Trigonal Ge7Sn5 from first principles

This crystal was modelled from Ge7Si5 (R3; itself made from Ge by substitution) by replacing Si by Sn.

Structure relaxed by r2SCAN in the program VASP. Also run on that structure: LDA (GPAW). Relaxed separately: PBEsol (VASP) and the machine-learned potential PET-OMat-S.

Computing times, on virtual CPUs of a shared Intel Xeon server
Method | k-points | One run
r2SCAN (VASP) | 6×6×6 | not given
r2SCAN (GPAW) | 6×6×6 | 7.3 min on 8 CPUs
PBEsol (VASP) | 6×6×6 | not given
LDA (GPAW) | 6×6×6 | 2.2 min on 8 CPUs
MS2 (GPAW) | 6×6×6 | 7 min on 8 CPUs
PET-OMat-S | n/a | under 1 s on 1 CPU
One run is the wall time to compute the 12-atom cell from scratch, at fixed geometry with those k-points, plus any analysis of its bands, orbitals and charges, which differs between methods.

The density of states is a broadened average over interpolated bands, and can be 20% or more from the value at the Fermi level itself.

Trigonal, R3 (No. 146, hexagonal axes), with a = 7.383 Å, c = 21.147 Å
Sn 3a (0, 0, 0.3522), 3a (0, 0, 0.4859), 3a (0, 0, 0.6812), 3a (0, 0, 0.8143), 3a (0, 0, 0.1450)
Ge 9b (0.3340, 0.0046, 0.1922), 9b (0.3474, 0.0175, 0.3094), 3a (0, 0, 0.0164)

Property | r2SCAN | PBEsol | PET-OMat-S | LDA
Formation energy (eV/atom) | 0.054 | 0.048 | 0.036 | n/a
Volume per atom (Å³) | 27.73 | 27.51 | 28.96 | n/a
Bulk modulus (GPa) | n/a | n/a | 47 | n/a
Density of states within 0.4 eV of E_F (states/eV per atom) | 0.05 | 0.10 | n/a | 0.11

It has no band gap in r2SCAN, and the states at the Fermi level are mainly Ge p and Sn p. The tight-binding model GFN1-xTB disagrees on the bulk modulus, giving 67 GPa.

At 0 K, PET-OMat-S finds no imaginary vibration at the zone centre. In r2SCAN it is unstable against its elements.